Relaxed structures: RuCu3Al5

A uniaxial stress strained RuCu3Al5 along [100]. Positive strain is tensile. Indices refer to the conventional cell of the ordered crystal (I-4m2). On the cubic axes of the simpler crystal in which Al and Ru aren't told apart, [100] is of the type <110>. The atoms and the rest of the lattice relaxed, so that the only stress is the imposed one.

RuCu3Al5 (I-4m2), relaxed in PBEsol (VASP):
{"group": "I-4m2", "cell": {"a": 3.963, "c": 17.613}, "sites": [["Al", "2c", 0, 0.5, 0.25], ["Al", "4f", 0, 0.5, 0.0785], ["Al", "4f", 0, 0.5, 0.5893], ["Cu", "2b", 0, 0, 0.5], ["Cu", "4e", 0, 0, 0.1656], ["Ru", "2d", 0, 0.5, 0.75]]}

RuCu3Al5 (I-4m2), -2.4% uniaxial strain along [100], relaxed in r2SCAN (VASP):
{"group": "Imm2", "cell": {"a": 3.874, "b": 4.002, "c": 17.809}, "sites": [["Al", "2b", 0, 0.5, 0.0909], ["Al", "2b", 0, 0.5, 0.4136], ["Al", "2b", 0, 0.5, 0.5769], ["Al", "2b", 0, 0.5, 0.7509], ["Al", "2b", 0, 0.5, 0.9191], ["Cu", "2a", 0, 0, 0.1648], ["Cu", "2a", 0, 0, 0.5002], ["Cu", "2a", 0, 0, 0.8347], ["Ru", "2b", 0, 0.5, 0.2489]]}

RuCu3Al5 (I-4m2), -2.4% uniaxial strain along [100], relaxed in PBEsol (VASP):
{"group": "Imm2", "cell": {"a": 3.868, "b": 3.999, "c": 17.797}, "sites": [["Al", "2b", 0, 0.5, 0.0918], ["Al", "2b", 0, 0.5, 0.4129], ["Al", "2b", 0, 0.5, 0.5768], ["Al", "2b", 0, 0.5, 0.751], ["Al", "2b", 0, 0.5, 0.919], ["Cu", "2a", 0, 0, 0.1651], ["Cu", "2a", 0, 0, 0.5002], ["Cu", "2a", 0, 0, 0.8344], ["Ru", "2b", 0, 0.5, 0.2488]]}

RuCu3Al5 (I-4m2), -1.2% uniaxial strain along [100], relaxed in r2SCAN (VASP):
{"group": "Imm2", "cell": {"a": 3.922, "b": 3.985, "c": 17.702}, "sites": [["Al", "2a", 0, 0, 0.0894], ["Al", "2a", 0, 0, 0.4125], ["Al", "2a", 0, 0, 0.5777], ["Al", "2a", 0, 0, 0.7504], ["Al", "2a", 0, 0, 0.9206], ["Cu", "2b", 0, 0.5, 0.1651], ["Cu", "2b", 0, 0.5, 0.5001], ["Cu", "2b", 0, 0.5, 0.8347], ["Ru", "2a", 0, 0, 0.2495]]}

RuCu3Al5 (I-4m2), -1.2% uniaxial strain along [100], relaxed in PBEsol (VASP):
{"group": "Imm2", "cell": {"a": 3.915, "b": 3.98, "c": 17.692}, "sites": [["Al", "2b", 0, 0.5, 0.0904], ["Al", "2b", 0, 0.5, 0.4118], ["Al", "2b", 0, 0.5, 0.5776], ["Al", "2b", 0, 0.5, 0.7505], ["Al", "2b", 0, 0.5, 0.9205], ["Cu", "2a", 0, 0, 0.1653], ["Cu", "2a", 0, 0, 0.5001], ["Cu", "2a", 0, 0, 0.8344], ["Ru", "2b", 0, 0.5, 0.2494]]}

RuCu3Al5 (I-4m2), +1.2% uniaxial strain along [100], relaxed in r2SCAN (VASP):
{"group": "Imm2", "cell": {"a": 3.954, "b": 4.017, "c": 17.565}, "sites": [["Al", "2a", 0, 0, 0.0896], ["Al", "2a", 0, 0, 0.4121], ["Al", "2a", 0, 0, 0.5778], ["Al", "2a", 0, 0, 0.7504], ["Al", "2a", 0, 0, 0.9207], ["Cu", "2b", 0, 0.5, 0.1653], ["Cu", "2b", 0, 0.5, 0.5001], ["Cu", "2b", 0, 0.5, 0.8344], ["Ru", "2a", 0, 0, 0.2495]]}

RuCu3Al5 (I-4m2), +1.2% uniaxial strain along [100], relaxed in PBEsol (VASP):
{"group": "Imm2", "cell": {"a": 3.946, "b": 4.01, "c": 17.555}, "sites": [["Al", "2b", 0, 0.5, 0.0905], ["Al", "2b", 0, 0.5, 0.4114], ["Al", "2b", 0, 0.5, 0.5777], ["Al", "2b", 0, 0.5, 0.7504], ["Al", "2b", 0, 0.5, 0.9207], ["Cu", "2a", 0, 0, 0.1656], ["Cu", "2a", 0, 0, 0.5001], ["Cu", "2a", 0, 0, 0.8341], ["Ru", "2b", 0, 0.5, 0.2495]]}

RuCu3Al5 (I-4m2), +2.4% uniaxial strain along [100], relaxed in r2SCAN (VASP):
{"group": "Imm2", "cell": {"a": 3.941, "b": 4.065, "c": 17.51}, "sites": [["Al", "2a", 0, 0, 0.0906], ["Al", "2a", 0, 0, 0.4127], ["Al", "2a", 0, 0, 0.5773], ["Al", "2a", 0, 0, 0.7507], ["Al", "2a", 0, 0, 0.92], ["Cu", "2b", 0, 0.5, 0.1653], ["Cu", "2b", 0, 0.5, 0.5002], ["Cu", "2b", 0, 0.5, 0.8341], ["Ru", "2a", 0, 0, 0.249]]}

RuCu3Al5 (I-4m2), +2.4% uniaxial strain along [100], relaxed in PBEsol (VASP):
{"group": "Imm2", "cell": {"a": 3.926, "b": 4.058, "c": 17.522}, "sites": [["Al", "2a", 0, 0, 0.0917], ["Al", "2a", 0, 0, 0.4121], ["Al", "2a", 0, 0, 0.5771], ["Al", "2a", 0, 0, 0.7508], ["Al", "2a", 0, 0, 0.9197], ["Cu", "2b", 0, 0.5, 0.1655], ["Cu", "2b", 0, 0.5, 0.5003], ["Cu", "2b", 0, 0.5, 0.8339], ["Ru", "2a", 0, 0, 0.249]]}

RuCu3Al5 (I-4m2), +2.4% uniaxial strain along [100], other dimensions held, relaxed in r2SCAN (VASP):
{"group": "Imm2", "cell": {"a": 3.969, "b": 4.065, "c": 17.627}, "sites": [["Al", "2b", 0, 0.5, 0.0905], ["Al", "2b", 0, 0.5, 0.4121], ["Al", "2b", 0, 0.5, 0.5774], ["Al", "2b", 0, 0.5, 0.7505], ["Al", "2b", 0, 0.5, 0.9204], ["Cu", "2a", 0, 0, 0.1655], ["Cu", "2a", 0, 0, 0.5002], ["Cu", "2a", 0, 0, 0.834], ["Ru", "2b", 0, 0.5, 0.2493]]}

RuCu3Al5 (I-4m2), +2.4% uniaxial strain along [100], other dimensions held, relaxed in PBEsol (VASP):
{"group": "Imm2", "cell": {"a": 3.963, "b": 4.058, "c": 17.613}, "sites": [["Al", "2a", 0, 0, 0.0914], ["Al", "2a", 0, 0, 0.4113], ["Al", "2a", 0, 0, 0.5773], ["Al", "2a", 0, 0, 0.7506], ["Al", "2a", 0, 0, 0.9204], ["Cu", "2b", 0, 0.5, 0.1658], ["Cu", "2b", 0, 0.5, 0.5002], ["Cu", "2b", 0, 0.5, 0.8338], ["Ru", "2a", 0, 0, 0.2493]]}
